Monoclinic Sc4SnGeS2 from first principles

Sc4SnGeS2 was built from Sc2GeS (R-3m) by making a 1 + 1 superlattice of Ge and Sn (11-20) planes ({110} on the underlying cubic axes).

PBEsol: plane-wave DFT (GPAW), gave the structure
PET-MAD-S 1.6: machine-learned potential, relaxed for itself

Computing times, on virtual CPUs of a shared AMD EPYC server
Method | k-points | One run
PBEsol (GPAW) | 10×6×6 | 5.1 min on 8 CPUs
r2SCAN (VASP) | 10×6×6 | not given
SCAN+rVV10 (VASP) | 10×6×6 | not given
PET-MAD-S 1.6 | n/a | under 1 s on 1 CPU
One run is the wall time to compute the 8-atom cell from scratch, at fixed geometry with those k-points, plus any analysis of its bands, orbitals and charges, which differs between methods.

The formation energy's elemental references include the S8 molecule. The density of states is a broadened average over interpolated bands, and can be 20% or more from the value at the Fermi level itself. A review of the runs doubts the formation energy from r2SCAN (VASP), as the result may owe much to the strain of another method's geometry.

Property | PBEsol | PET-MAD-S 1.6
Formation energy (eV/atom) | −1.339 | −1.413
Volume per atom (Å³) | 19.26 | 20.29
Bulk modulus (GPa) | n/a | 76
Density of states within 0.4 eV of E_F (states/eV per atom) | 0.60 | n/a

It has no band gap in PBEsol, and the states at the Fermi level are mainly Sc d.

At 0 K, PET-MAD-S 1.6 finds no imaginary vibration in a supercell of 64 atoms.

The crystal is monoclinic (P2/m). Its primitive cell in POSCAR format:
Sc4SnGeS2
1.0
0 0 -3.5731
2.0287 -5.8361 0
-7.2884 -0.2928 0
S Sc Sn Ge
2 4 1 1
Direct
0 0.5 0.5
0.5 0 0.5
0 0.2492 0.7177
0.5 0.7315 0.7067
0 0.7508 0.2823
0.5 0.2685 0.2933
0 0 0
0.5 0.5 0